Tetragonal Sr2FeSb2O6 from first principles

The starting structure is that of Tl2Ba2CuO6 (I4/mmm), with Cu replaced by Fe, Tl replaced by Sb, and Ba replaced by Sr.

Method
VASP relaxed the atoms and the lattice in PBE+U, with PBE PAW potentials (O, Fe_pv, Sr_sv, Sb), a 520 eV cutoff, Gaussian smearing of 0.05 eV, U = 5.3 eV on Fe d and 4×4×4 k-points along the computed cell's own vectors. r2SCAN was run once at that geometry, with no U, from the same starting spins. The spins are collinear and spin–orbit coupling is left out, so no moment has an orbital part. An atom's moment is the part within a sphere round it, so the atoms' moments needn't add up to the cell's. In a test, such moments on V to Ni lay typically 0.2 to 0.4 μB from measured ordered moments. In a test, a search of spin orders like the one below ended with antiparallel spins for three in four known antiferromagnets, and with parallel ones for seven in eight ferromagnets.

Computing times, on virtual CPUs of a shared Intel Xeon server
Method | k-points | Work | Runs | Total CPU time
PBE+U (VASP) | 4×4×4 | 1 cell of 22 atoms, relaxed | 16 | 7.1 h
r2SCAN (VASP) | 4×4×4 | 1 cell of 22 atoms, fixed geometry | 1 | 1.8 h
A total includes any relaxation, mostly from another method's geometry, and further runs for band edges, spin states, other properties or references, whose cells and meshes can differ.

A machine-learned potential finds that the relaxed structure, once disturbed, distorts and gains about 198 meV per atom or more. In a metal, r2SCAN tends to overstate moments. The PBE+U formation energy is against the pure elements, each relaxed by the same method but with no U on Fe. It includes the fitted corrections of Wang et al. (2021) that the Materials Project uses: −0.687 eV for each O and −2.256 eV for each Fe. In a test on known compounds, such values lay typically 0.05 eV per atom from measured enthalpies, and over 0.18 in one case of ten. It doesn't show whether the crystal is stable against other compounds.

Structure
The crystal is tetragonal (I4/mmm). Its 22-atom cell in extended XYZ format, in Å:
22
Lattice="3.8112 3.8112 0 -3.8112 3.8112 0 -1.9056 1.9056 11.4111" pbc="T T T"
O -1.906 5.717 7.052
O 0 3.811 4.359
O 0 3.811 9.105
O -1.906 5.717 2.306
O 0 5.717 0
O 1.906 3.811 0
O -1.906 1.906 7.052
O -3.811 3.811 4.359
O -3.811 3.811 9.105
O -1.906 1.906 2.306
O 0 1.906 0
O -1.906 3.811 0
Fe 1.906 1.906 0
Fe -1.906 1.906 0
Sr -1.906 5.717 9.582
Sr 0 3.811 1.829
Sr -1.906 1.906 9.582
Sr -3.811 3.811 1.829
Sb -1.906 5.717 4.375
Sb 0 3.811 7.036
Sb -1.906 1.906 4.375
Sb -3.811 3.811 7.036

Spin moments in μB, in the same order of atoms:
PBE+U: 0.00 0.00 0.04 0.04 0.00 0.00 0.00 0.00 −0.04 −0.04 0.00 0.00 4.16 −4.16 0.00 0.00 0.00 0.00 0.02 0.02 −0.02 −0.02
r2SCAN: 0.01 0.01 0.05 0.05 0.00 0.00 −0.01 −0.01 −0.05 −0.05 0.00 0.00 3.91 −3.91 0.00 0.00 0.00 0.00 0.03 0.03 −0.03 −0.03

Results
Net spin moment of the 22-atom cell: PBE+U gives 0.00 μB, r2SCAN gives 0.00 μB
Formation energy: PBE+U gives −2.025 eV/atom
Volume: PBE+U gives 15.07 Å³ per atom

In PBE+U the state given has antiparallel spins that cancel, and no gap or one of under 0.1 eV. Its spins started with sizes of 5 μB on Fe. The cell was doubled to hold this order. The crystal was first relaxed from a start with parallel spins, and two other patterns of signs were then tried at that geometry. The lower lay 220 meV per atom of Fe below the first state, so it was relaxed in its turn and is the one given. The first had parallel spins, with a net moment of 9.66 μB for this cell. An order that wasn't tried may lie lower. The relaxation kept the symmetry of the atoms and their starting spins. Any distortions of under 0.02 Å were then averaged out.